Tetragonal Sc3ZrSn2 from first principles

Sc3ZrSn2 was modelled from Sc3ZrSb2 (P-4m2) by replacing Sb by Sn.

How was it computed?
r2SCAN: meta-GGA DFT (our DFT code), gave the structure
PBEsol: plane-wave DFT (our DFT code), relaxed for itself

Computing times, on virtual CPUs of a shared AMD EPYC server
Method | k-points | One run
r2SCAN (our DFT code) | 9×9×5 | 44 s on 1 CPU
PBEsol (our DFT code) | 9×9×5 | 25 s on 1 CPU
MS2 (GPAW) | 9×9×5 | not given
MS0 (VASP) | 9×9×5 | not given
HSE06 (our DFT code) | 7×7×4 | 50 s on 4 CPUs
HSEsol+SOC (our DFT code) | 7×7×4 | 3.3 min on 12 CPUs
One run is the wall time to compute the 6-atom cell from scratch, at fixed geometry with those k-points, plus any analysis of its bands, orbitals and charges, which differs between methods.

The plasma energy is the unscreened one, from the bands' slopes on the Fermi surface, which was sampled on a fine grid of its own, and not on the k-mesh. It is not the plasmon's energy, which is shifted by transitions between bands. Among metals that have been measured, Drude fits to optical data mostly come within 10% of such values for simple and noble metals. They are up to about 40% lower for transition metals and their compounds, and lower still for strongly correlated ones. The mean over directions is a root mean square. The resistivity is only the part that phonons cause in a perfect, ordered crystal, by the Boltzmann equation with harmonic phonons and no thermal expansion. In tests, half of 74 compounds measured 1.1 to 2 times r2SCAN's value, or 1.2 to 2.1 times PBEsol's, in part from their defects. A quarter measured more, carbides often several times as much, and a few about a third less than was computed. The mean over directions is the inverse of the mean conductivity, and is near a polycrystal's value. The k-mesh alone can make changes of about 3% in the density of states, so its trend here is hardly resolved.

Where are the atoms?
data_Sc3ZrSn2
_symmetry_space_group_name_H-M 'P-4m2'
_symmetry_Int_Tables_number 115
_cell_length_a 4.26
_cell_length_b 4.26
_cell_length_c 7.848
_cell_angle_alpha 90
_cell_angle_beta 90
_cell_angle_gamma 90
loop_
_atom_site_label
_atom_site_fract_x
_atom_site_fract_y
_atom_site_fract_z
Sc1 0 0 0
Sc2 0 0.5 0.3365
Zr1 0.5 0.5 0
Sn1 0.5 0 0.2807

What is known of its stability?
At 0 K, r2SCAN finds no imaginary vibration in a supercell of 108 atoms.

What does the calculation predict?
Property | Method and value
Formation energy (eV/atom) | r2SCAN gives −0.634, PBEsol gives −0.604
Volume per atom (Å³) | r2SCAN gives 23.74, PBEsol gives 22.92
Resistivity from phonons at 300 K (mean over directions), in μΩ cm | r2SCAN gives 87.4, PBEsol gives 71.6
Drude plasma energy (mean over directions), in eV | r2SCAN gives 2.28, PBEsol gives 2.40

It has no band gap in r2SCAN, and the states at the Fermi level are mainly Sc d and Zr d. It has none in HSE06 or HSEsol+SOC either.